Sr2LuInTe4 (P2/m)

This crystal was derived from Sr2LaInTe4 (P2/m) by replacing La by Lu.

We optimised the atoms and lattice with plane-wave r2SCAN in VASP, keeping the symmetry. For comparison we relaxed it with the hybrid HSE06 (VASP), PBEsol (VASP) and the machine-learned potential PET-OMat-S.

Computing times, on virtual CPUs of a shared AMD EPYC server
Method | k-points | One run
r2SCAN (VASP) | 3×5×3 | not given
r2SCAN (GPAW) | 3×5×3 | 8.1 min on 8 CPUs
PBEsol (VASP) | 3×5×3 | not given
TPSS (VASP) | 3×5×3 | not given
mBEEF (VASP) | 3×5×3 | not given
B1WC (VASP) | 2×3×2 | not given
HSE06 (VASP) | 2×4×2 | not given
PET-OMat-S | n/a | under 1 s on 1 CPU
One run is the wall time to compute the 8-atom cell from scratch, at fixed geometry with those k-points, plus any analysis of its bands, orbitals and charges, which differs between methods. Semilocal runs correct the energies, forces and stresses of HSE06 (VASP) for a coarse k-mesh, and a single run's time leaves them out.

Spin-orbit coupling is left out of the properties listed below, though the crystal holds Te. The HSE06 k-mesh is coarse, which can put its gap about 0.1 eV off.

The crystal is monoclinic (P2/m). Its primitive cell in POSCAR format:
Sr2LuInTe4
1.0
7.8204 0 0.0054
0 4.5977 0
-2.6246 0 7.7735
Sr In Te Lu
2 1 4 1
Direct
0 0 0
0 0.5 0.5
0.5 0 0.5
0.2725 0 0.7714
0.7275 0 0.2286
0.2637 0.5 0.2329
0.7363 0.5 0.7671
0.5 0.5 0

Sr has 6 Te at 3.26 to 3.46 Å; Lu has 6 Te at 3.05 to 3.14 Å; In has 6 Te at 3.26 to 3.30 Å.

Property | Method and value
Band gap (eV) | r2SCAN gives 0.09, HSE06 gives 0.39, PBEsol gives 0.00
Formation energy (eV/atom) | r2SCAN gives −1.474, HSE06 gives −1.430, PBEsol gives −1.230, PET-OMat-S gives −1.269
Volume per atom (Å³) | r2SCAN gives 34.95, HSE06 gives 34.95, PBEsol gives 33.30, PET-OMat-S gives 35.20
Bulk modulus (GPa) | r2SCAN gives 36, PBEsol gives 36, PET-OMat-S gives 32
Shear modulus (GPa) | r2SCAN gives 22, PBEsol gives 22, PET-OMat-S gives 20
Debye temperature from elasticity (K) | r2SCAN gives 198, PBEsol gives 194, PET-OMat-S gives 190

At 0 K, PBEsol finds no imaginary vibration at the zone centre.